HfV2MoO6 (R3)

The starting structure is a calculated one from the Alexandria database (agm004953038). Relaxed with PBEsol (VASP) in place of PBEsol (our DFT code), this cell has proportions that differ by 3%, so its geometry is uncertain.

How was it computed?
We optimised the atoms and lattice with plane-wave r2SCAN in our DFT code, keeping the symmetry. We then ran MS-PBEl (VASP) on the result. For comparison we relaxed it with the machine-learned potential PET-OMat-S.

Computing times, on virtual CPUs of a shared Intel Xeon server
Method | k-points | One run
r2SCAN (our DFT code) | 7×7×7 | 3.8 min on 6 CPUs
MS-PBEl (VASP) | 7×7×7 | not given
r2SCAN+D3(BJ) (our DFT code) | 7×7×7 | 2.9 min on 2 CPUs
HSE06 (VASP) | 6×6×6 | not given
PET-OMat-S | n/a | under 1 s on 1 CPU
One run is the wall time to compute the 10-atom cell from scratch, at fixed geometry with those k-points, plus any analysis of its bands, orbitals and charges, which differs between methods. HSE06 (VASP) takes its exact exchange from every second k-point along each axis.

r2SCAN often misses the gap of magnetic compounds like this one. MS-PBEl is a meta-GGA “made simple”, meant for molecules on metals. The spins were started parallel, and another order may lie lower.

What does the calculation predict?
Property | Method and value
Spin moment per atom (μB) | MS-PBEl gives 0.21
Volume per atom (Å³) | PET-OMat-S gives 11.91
Bulk modulus (GPa) | PET-OMat-S gives 170

The hybrid HSE06 in our DFT code has no result, as its electronic state failed the program's own checks. The hybrid HISS in our DFT code has no result, as its electronic state failed the program's own checks.

What is known of its stability?
At 0 K, r2SCAN finds no imaginary vibration at the zone centre.

Where are the atoms?
The crystal is trigonal (R3). Its primitive cell in extended XYZ format, in Å:
10
Lattice="5.1611 0.0203 -0.001 2.563 4.4797 0.0215 2.5757 1.4762 4.8472" pbc="T T T"
O 4.328 4.358 3.942
O 3.326 3.079 1.457
O 4.383 1.595 3.929
O 6.13 4.548 1.464
O 6.748 3.024 3.935
O 6.001 1.386 1.448
V 2.577 1.509 0.466
V 7.727 4.498 2.862
Mo 5.152 2.999 2.524
Hf 5.164 0.032 0.003

Hf has 6 O at 2.03 to 2.15 Å; V has 6 O at 2.00 to 2.12 Å; Mo has 6 O at 2.12 to 2.13 Å.